Computed properties of WMoNbO9 (P4mm)

WMoNbO9 was derived from WMoIrO9 (P4mm; itself made from IrO3 by substitution) by replacing Ir by Nb.

We optimised the atoms and lattice with plane-wave PBEsol in VASP, keeping the symmetry. For comparison we relaxed it with the machine-learned potential SevenNet-0.

Computing times, on virtual CPUs of a shared server
Method | k-points | One run
PBEsol (VASP) | 8×8×3 | 5.1 min on 1 CPU
r2SCAN+rVV10 (VASP) | 8×8×3 | 7 min on 2 CPUs
SevenNet-0 | n/a | under 1 s on 1 CPU
One run is the wall time to compute the 12-atom cell from scratch, at fixed geometry with those k-points, plus any analysis of its bands, orbitals and charges, which differs between methods.

A machine-learned potential finds that this structure, once disturbed, distorts and gains at least 9 meV per atom. The density of states is a broadened average over interpolated bands, and can be 20% or more from the value at the Fermi level itself. The orbitals' densities at the program's own Fermi level add up to more than the PBEsol density of states. Two such values in three are over 10% too low, and some by half. A review of the runs doubts the density of states, as the average over energy may be centred away from the program's own Fermi level.

The crystal is tetragonal (P4mm). Its primitive cell in JSON:
{"lattice_angstrom": [[3.811, 0.0, 0.0], [0.0, 3.811, 0.0], [0.0, 0.0, 11.7513]], "species": ["O", "O", "O", "O", "O", "O", "O", "O", "O", "Mo", "W", "Nb"], "fractional": [[0.5, 0.5, 0.9971], [0.0, 0.5, 0.1602], [0.5, 0.0, 0.1602], [0.5, 0.5, 0.3237], [0.0, 0.5, 0.4901], [0.5, 0.0, 0.4901], [0.5, 0.5, 0.674], [0.0, 0.5, 0.8348], [0.5, 0.0, 0.8348], [0.5, 0.5, 0.1761], [0.5, 0.5, 0.843], [0.5, 0.5, 0.5158]]}

At 0 K, SevenNet-0 finds it unstable, with imaginary vibration at the zone centre (down to 225i cm⁻¹).

Method | Formation energy (eV/atom) | Volume per atom (Å³) | Density of states within 0.4 eV of E_F (states/eV per atom)
PBEsol | −2.114 | 14.22 | 0.33
SevenNet-0 | n/a | 14.97 | n/a

It has no band gap in PBEsol, and the states at the Fermi level are mainly O p.